Relaxed structures: Pt2Sn3

The amount of Rh in Pt2Sn3 was varied, by putting it in place of one Sn atom (6-fold site) in cells of 30 and 10 atoms. In each cell the atoms and the lattice relaxed.

Pt2Sn3 (P63/mmc), relaxed in optB88-vdW (CP2K):
{"group": "P6_3/mmc", "cell": {"a": 4.472, "c": 13.345}, "sites": [["Pt", "4f", "1/3", "2/3", 0.1437], ["Sn", "2b", 0, 0, 0.25], ["Sn", "4f", "1/3", "2/3", 0.5721]]}

Rh substituting for Sn (6-fold site) in Pt2Sn3 (P63/mmc), 5.56% Rh, relaxed in r2SCAN (our DFT code):
{"group": "P-62m", "cell": {"a": 7.552, "c": 12.944}, "sites": [["Pt", "6i", 0, 0.3395, 0.3937], ["Pt", "6i", 0, 0.6709, 0.1083], ["Rh", "1b", 0, 0, 0.5], ["Sn", "1a", 0, 0, 0], ["Sn", "2c", "1/3", "2/3", 0], ["Sn", "2d", "1/3", "2/3", 0.5], ["Sn", "6i", 0, 0.3389, 0.1809], ["Sn", "6i", 0, 0.6771, 0.3282]]}

Rh substituting for Sn (6-fold site) in Pt2Sn3 (P63/mmc), 5.56% Rh, relaxed in PBEsol (our DFT code):
{"group": "P-62m", "cell": {"a": 7.529, "c": 12.865}, "sites": [["Pt", "6i", 0, 0.3388, 0.3943], ["Pt", "6i", 0, 0.6711, 0.1079], ["Rh", "1b", 0, 0, 0.5], ["Sn", "1a", 0, 0, 0], ["Sn", "2c", "1/3", "2/3", 0], ["Sn", "2d", "1/3", "2/3", 0.5], ["Sn", "6i", 0, 0.3391, 0.1808], ["Sn", "6i", 0, 0.677, 0.3287]]}

Rh substituting for Sn (6-fold site) in Pt2Sn3 (P63/mmc), 5.56% Rh, relaxed in HSE06 (our DFT code):
{"group": "P-62m", "cell": {"a": 7.533, "c": 12.895}, "sites": [["Pt", "6i", 0, 0.3437, 0.3935], ["Pt", "6i", 0, 0.6719, 0.1085], ["Rh", "1b", 0, 0, 0.5], ["Sn", "1a", 0, 0, 0], ["Sn", "2c", "1/3", "2/3", 0], ["Sn", "2d", "1/3", "2/3", 0.5], ["Sn", "6i", 0, 0.3404, 0.1812], ["Sn", "6i", 0, 0.6813, 0.3294]]}

Rh substituting for Sn (6-fold site) in Pt2Sn3 (P63/mmc), 16.7% Rh, relaxed in r2SCAN (our DFT code):
10
Lattice="4.381 0 0 -2.1905 3.794 0 0 0 12.4756" pbc="T T T"
Sn 2.19 1.265 1.226
Pt 0 2.529 1.804
Rh 0 0 3.119
Pt 0 2.529 4.434
Sn 2.19 1.265 5.012
Sn 0 2.529 7.085
Pt 2.19 1.265 7.937
Sn 0 0 9.357
Pt 2.19 1.265 10.777
Sn 0 2.529 11.628

Rh substituting for Sn (6-fold site) in Pt2Sn3 (P63/mmc), 16.7% Rh, relaxed in PBEsol (our DFT code):
10
Lattice="4.3672 0 0 -2.1836 3.7821 0 0 0 12.3941" pbc="T T T"
Sn 2.184 1.261 1.24
Pt 0 2.521 1.799
Rh 0 0 3.099
Pt 0 2.521 4.399
Sn 2.184 1.261 4.958
Sn 0 2.521 7.041
Pt 2.184 1.261 7.891
Sn 0 0 9.296
Pt 2.184 1.261 10.7
Sn 0 2.521 11.55

Rh substituting for Sn (6-fold site) in Pt2Sn3 (P63/mmc), 16.7% Rh, relaxed in HSE06 (our DFT code):
10
Lattice="4.3804 0 0 -2.1902 3.7935 0 0 0 12.3685" pbc="T T T"
Sn 2.19 1.265 1.258
Pt 0 2.529 1.782
Rh 0 0 3.092
Pt 0 2.529 4.402
Sn 2.19 1.265 4.926
Sn 0 2.529 7.036
Pt 2.19 1.265 7.864
Sn 0 0 9.276
Pt 2.19 1.265 10.689
Sn 0 2.529 11.517

Rh substituting for Sn (6-fold site) in Pt2Sn3 (P63/mmc), 16.7% Rh, relaxed in optB88-vdW (CP2K):
10
Lattice="4.4538 0 0 -2.2269 3.8571 0 0 0 12.8308" pbc="T T T"
Sn 2.227 1.286 1.306
Pt 0 2.571 1.874
Rh 0 0 3.208
Pt 0 2.571 4.541
Sn 2.227 1.286 5.109
Sn 0 2.571 7.263
Pt 2.227 1.286 8.176
Sn 0 0 9.623
Pt 2.227 1.286 11.071
Sn 0 2.571 11.983
